Relaxed structures: Be3Cu

Films of Be3Cu with (001) faces were cut to different thicknesses. Each has the bulk's composition, and bare surfaces. Indices refer to the conventional cell of the ordered crystal (C2/m). On the cubic axes of the simpler crystal in which Be and Cu aren't told apart, (001) is of the type {310}. The in-plane lattice was held at the bulk's, and all atoms relaxed.

The (001) surface of Be3Cu (C2/m), 6.4 Å film, relaxed in LDA (GPAW):
8
Lattice="4.1469 0.0003 0 -0.8561 2.5231 0 0 0 18.5868" pbc="T T F"
Be 2.123 2.127 6.685
Cu -0.018 1.401 7.32
Be 1.922 0.652 8.154
Be 2.932 2.402 8.949
Be 0.775 1.67 9.638
Be 2.641 0.896 10.432
Cu 0.434 0.147 11.267
Be 1.585 1.945 11.902

The (001) surface of Be3Cu (C2/m), 12.8 Å film, relaxed in LDA (GPAW):
16
Lattice="4.1469 0.0003 0 -0.8561 2.5231 0 0 0 25.0076" pbc="T T F"
Be 2.092 2.117 6.65
Cu -0.036 1.395 7.278
Be 1.906 0.647 8.146
Be 2.915 2.396 8.927
Be 0.755 1.663 9.634
Be 2.603 0.883 10.464
Cu 0.411 0.14 11.23
Be 1.541 1.93 12.083
Be 3.44 1.167 12.925
Cu 1.278 0.434 13.777
Be 2.378 2.214 14.543
Be 0.078 1.433 15.374
Be 2.066 0.701 16.08
Be 3.075 2.45 16.861
Cu 0.869 1.702 17.73
Be 2.889 0.98 18.358

The (001) surface of Be3Cu (C2/m), 19.3 Å film, relaxed in LDA (GPAW):
24
Lattice="4.1469 0.0003 0 -0.8561 2.5231 0 0 0 31.4285" pbc="T T F"
Be 2.102 2.12 6.648
Cu -0.027 1.398 7.279
Be 1.919 0.651 8.147
Be 2.926 2.4 8.925
Be 0.757 1.664 9.632
Be 2.609 0.885 10.452
Cu 0.413 0.14 11.231
Be 1.544 1.931 12.077
Be 3.439 1.167 12.914
Cu 1.262 0.428 13.758
Be 2.364 2.209 14.526
Be 0.062 1.428 15.361
Be 2.045 0.694 16.068
Be 3.034 2.436 16.902
Cu 0.844 1.693 17.67
Be 2.814 0.955 18.514
Be 0.562 0.191 19.351
Cu 1.693 1.981 20.197
Be 3.644 1.237 20.977
Be 1.349 0.458 21.797
Be 2.471 2.245 22.503
Be 0.188 1.471 23.281
Cu 2.133 0.724 24.15
Be 0.005 0.002 24.78
